Relaxed structures: Fe3Ga

In Fe3Ga, the spins of the Fe atoms were started parallel, alternating in sign from one plane of Fe to the next, or absent. The atoms, the lattice and the sizes of the moments relaxed in each state.

Fe3Ga (Fm-3m), spins ferromagnetic, relaxed in PBEsol (Quantum ESPRESSO):
{"group": "Fm-3m", "cell": {"a": 5.668}, "sites": [["Fe", "4b", 0, 0, 0.5], ["Fe", "8c", 0.25, 0.25, 0.25], ["Ga", "4a", 0, 0, 0]]}

Fe3Ga (started in Fm-3m), spins alternating (110) planes, relaxed in PBEsol (Quantum ESPRESSO):
{"group": "Immm", "cell": {"a": 3.81, "b": 3.892, "c": 6.014}, "sites": [["Fe", "2c", 0, 0, 0.5], ["Fe", "4j", 0, 0.5, 0.2473], ["Ga", "2a", 0, 0, 0]]}

Fe3Ga (Fm-3m), no spin, relaxed in PBEsol (Quantum ESPRESSO):
{"group": "Fm-3m", "cell": {"a": 5.563}, "sites": [["Fe", "4b", 0, 0, 0.5], ["Fe", "8c", 0.25, 0.25, 0.25], ["Ga", "4a", 0, 0, 0]]}
